Relaxed structures from a DFT study of P on As's site in BAs (F-43m)

They can include metastable forms and reference structures, such as a clean host or a free molecule. Learned potentials proposed many of the starting structures, and made any amorphous part.

A periodic cell (As26B27P), relaxed in r2SCAN:
54
Lattice="-7.1767 0 7.1767 0 7.1767 7.1767 -7.1767 7.1767 0" pbc="T T T"
B -4.782 2.394 2.394
B -7.175 4.786 2.396
B -2.39 4.786 2.396
B -9.566 7.177 2.397
As -3.585 3.59 3.584
As -5.981 5.992 3.576
As -8.361 8.37 3.576
B -7.175 2.395 4.787
B -9.566 4.786 4.787
B -4.781 4.786 4.786
B 0.001 4.786 4.786
B -11.957 7.177 4.787
B -7.175 7.177 4.787
B -9.566 9.571 4.787
As -5.98 3.582 5.986
As -8.37 5.982 5.977
As -3.585 5.982 5.976
As -10.77 8.371 5.986
As -5.978 8.375 5.975
As -8.37 10.766 5.976
B -9.567 2.396 7.177
B -11.957 4.787 7.178
B -7.175 4.786 7.178
B -14.31 7.219 7.222
B -9.566 7.177 7.178
B -4.782 7.178 7.179
B -11.998 9.528 7.223
B -7.174 9.57 7.179
B -9.565 11.962 7.179
As -8.362 3.582 8.367
As -10.77 5.99 8.367
As -5.978 5.981 8.368
P -13.156 8.374 8.365
As -8.371 8.374 8.369
As -3.584 8.375 8.368
As -10.771 10.757 8.374
As -5.977 10.768 8.368
As -8.361 13.168 8.374
B -12.004 7.225 9.527
B -14.306 9.524 9.528
B -7.174 7.178 9.571
B -9.566 9.572 9.572
B -11.958 11.962 9.573
As -8.37 5.982 10.761
As -10.772 8.379 10.752
As -5.978 8.374 10.762
As -13.151 10.757 10.753
As -8.37 10.767 10.762
As -10.762 13.158 10.761
B -9.566 7.177 11.962
B -11.957 9.572 11.963
As -8.363 8.377 13.162
As -10.763 10.767 13.153
As -13.152 13.166 13.161

A periodic cell (As63B64P), relaxed in r2SCAN:
128
Lattice="-9.5689 0 9.5689 0 9.5689 9.5689 -9.5689 9.5689 0" pbc="T T T"
B -4.785 4.785 0.001
B -4.783 2.393 2.393
B -7.177 4.787 2.393
B -2.386 4.779 2.393
B -9.57 7.177 2.395
B -4.79 7.183 2.394
B -11.96 9.569 2.396
As -3.585 3.588 3.589
As -5.981 5.983 3.589
As -8.376 8.385 3.577
As -10.752 10.763 3.578
B -4.785 0.002 4.785
B -7.177 2.393 4.787
B -9.568 4.785 4.785
B -4.784 4.785 4.784
B 0.001 4.778 4.778
B -11.962 7.177 4.785
B -7.177 7.184 4.779
B -2.393 7.176 4.785
B -9.57 9.567 4.784
B -4.792 9.57 4.778
B -11.955 11.961 4.779
As -5.98 3.589 5.983
As -8.371 5.98 5.982
As -3.589 5.98 5.981
As -10.765 8.372 5.982
As -5.98 8.373 5.978
As -13.157 10.765 5.982
As -8.373 10.765 5.979
As -10.765 13.157 5.979
B -9.571 2.394 7.178
B -4.791 2.393 7.184
B -11.961 4.785 7.176
B -7.177 4.777 7.185
B -2.393 4.784 7.176
B -14.354 7.177 7.176
B -9.568 7.176 7.176
B -4.785 7.177 7.177
B -0.001 7.183 7.183
B -16.744 9.568 7.179
B -11.961 9.569 7.177
B -7.176 9.568 7.175
B -2.386 9.57 7.184
B -9.57 11.961 7.176
B -4.784 11.961 7.177
B -7.177 14.354 7.177
As -8.376 3.576 8.386
As -10.765 5.981 8.372
As -5.98 5.978 8.373
As -13.157 8.372 8.372
As -8.371 8.372 8.373
As -3.586 8.372 8.373
As -15.56 10.762 8.385
As -10.765 10.766 8.374
As -5.981 10.764 8.373
As -13.159 13.158 8.373
As -8.374 13.157 8.373
As -10.767 15.552 8.372
B -11.961 2.396 9.567
B -9.572 4.783 9.568
B -4.792 4.777 9.571
B -16.743 7.179 9.568
B -11.962 7.177 9.57
B -7.177 7.174 9.569
B -2.386 7.184 9.571
B -19.094 9.613 9.614
B -14.355 9.566 9.568
B -9.569 9.568 9.569
B -4.782 9.569 9.569
B -16.791 11.915 9.616
B -11.964 11.961 9.569
B -7.176 11.962 9.569
B -9.569 14.356 9.568
As -10.753 3.576 10.763
As -13.157 5.981 10.766
As -8.374 5.978 10.764
As -15.561 8.384 10.764
As -10.765 8.373 10.766
As -5.981 8.372 10.763
P -17.942 10.763 10.764
As -13.159 10.764 10.764
As -8.373 10.765 10.765
As -3.585 10.765 10.765
As -15.562 13.145 10.77
As -10.765 13.157 10.763
As -5.981 13.157 10.766
As -13.158 15.549 10.765
As -8.372 15.552 10.764
As -10.754 17.953 10.771
B -16.791 9.616 11.916
B -19.091 11.915 11.915
B -9.57 7.175 11.961
B -4.784 7.177 11.961
B -11.963 9.569 11.962
B -7.176 9.569 11.961
B -14.354 11.962 11.963
B -9.569 11.962 11.961
B -16.745 14.353 11.963
B -11.961 14.354 11.961
As -15.561 10.769 13.146
As -17.939 13.145 13.146
As -10.765 5.978 13.158
As -13.159 8.373 13.159
As -8.374 8.373 13.156
As -10.765 10.764 13.157
As -5.981 10.767 13.158
As -13.156 13.157 13.157
As -8.371 13.157 13.157
As -10.765 15.548 13.158
As -15.549 15.55 13.157
As -13.158 17.941 13.158
B -7.178 7.177 14.354
B -9.569 9.568 14.355
B -16.744 11.963 14.354
B -11.961 11.96 14.354
B -14.354 14.353 14.353
As -13.157 10.764 15.55
As -10.765 13.158 15.548
As -17.942 15.549 15.55
As -13.158 15.549 15.549
As -15.55 17.942 15.549
As -10.766 8.372 15.552
As -8.373 10.764 15.552
As -15.549 13.158 15.55
As -13.158 13.158 17.941
As -15.549 15.549 17.942
As -10.753 10.77 17.954
As -17.938 17.953 17.953

A periodic cell (As26B27P), relaxed in HSE06:
54
Lattice="-7.1767 0 7.1767 0 7.1767 7.1767 -7.1767 7.1767 0" pbc="T T T"
B -4.782 2.394 2.394
B -7.175 4.786 2.396
B -2.39 4.786 2.396
B -9.566 7.177 2.397
As -3.585 3.59 3.584
As -5.981 5.992 3.576
As -8.361 8.37 3.576
B -7.175 2.395 4.787
B -9.566 4.786 4.787
B -4.781 4.786 4.786
B 0.001 4.786 4.786
B -11.957 7.177 4.787
B -7.175 7.177 4.787
B -9.566 9.571 4.787
As -5.98 3.582 5.986
As -8.37 5.982 5.977
As -3.585 5.982 5.976
As -10.77 8.371 5.986
As -5.978 8.375 5.975
As -8.37 10.766 5.976
B -9.567 2.396 7.177
B -11.957 4.787 7.178
B -7.175 4.786 7.178
B -14.31 7.219 7.222
B -9.566 7.177 7.178
B -4.782 7.178 7.179
B -11.998 9.528 7.223
B -7.174 9.57 7.179
B -9.565 11.962 7.179
As -8.362 3.582 8.367
As -10.77 5.99 8.367
As -5.978 5.981 8.368
P -13.156 8.374 8.365
As -8.371 8.374 8.369
As -3.584 8.375 8.368
As -10.771 10.757 8.374
As -5.977 10.768 8.368
As -8.361 13.168 8.374
B -12.004 7.225 9.527
B -14.306 9.524 9.528
B -7.174 7.178 9.571
B -9.566 9.572 9.572
B -11.958 11.962 9.573
As -8.37 5.982 10.761
As -10.772 8.379 10.752
As -5.978 8.374 10.762
As -13.151 10.757 10.753
As -8.37 10.767 10.762
As -10.762 13.158 10.761
B -9.566 7.177 11.962
B -11.957 9.572 11.963
As -8.363 8.377 13.162
As -10.763 10.767 13.153
As -13.152 13.166 13.161

A periodic cell (As26B27P), relaxed in DD-RSH-CAM:
54
Lattice="-7.1767 0 7.1767 0 7.1767 7.1767 -7.1767 7.1767 0" pbc="T T T"
B -4.782 2.394 2.394
B -7.175 4.786 2.396
B -2.39 4.786 2.396
B -9.566 7.177 2.397
As -3.585 3.59 3.584
As -5.981 5.992 3.576
As -8.361 8.37 3.576
B -7.175 2.395 4.787
B -9.566 4.786 4.787
B -4.781 4.786 4.786
B 0.001 4.786 4.786
B -11.957 7.177 4.787
B -7.175 7.177 4.787
B -9.566 9.571 4.787
As -5.98 3.582 5.986
As -8.37 5.982 5.977
As -3.585 5.982 5.976
As -10.77 8.371 5.986
As -5.978 8.375 5.975
As -8.37 10.766 5.976
B -9.567 2.396 7.177
B -11.957 4.787 7.178
B -7.175 4.786 7.178
B -14.31 7.219 7.222
B -9.566 7.177 7.178
B -4.782 7.178 7.179
B -11.998 9.528 7.223
B -7.174 9.57 7.179
B -9.565 11.962 7.179
As -8.362 3.582 8.367
As -10.77 5.99 8.367
As -5.978 5.981 8.368
P -13.156 8.374 8.365
As -8.371 8.374 8.369
As -3.584 8.375 8.368
As -10.771 10.757 8.374
As -5.977 10.768 8.368
As -8.361 13.168 8.374
B -12.004 7.225 9.527
B -14.306 9.524 9.528
B -7.174 7.178 9.571
B -9.566 9.572 9.572
B -11.958 11.962 9.573
As -8.37 5.982 10.761
As -10.772 8.379 10.752
As -5.978 8.374 10.762
As -13.151 10.757 10.753
As -8.37 10.767 10.762
As -10.762 13.158 10.761
B -9.566 7.177 11.962
B -11.957 9.572 11.963
As -8.363 8.377 13.162
As -10.763 10.767 13.153
As -13.152 13.166 13.161
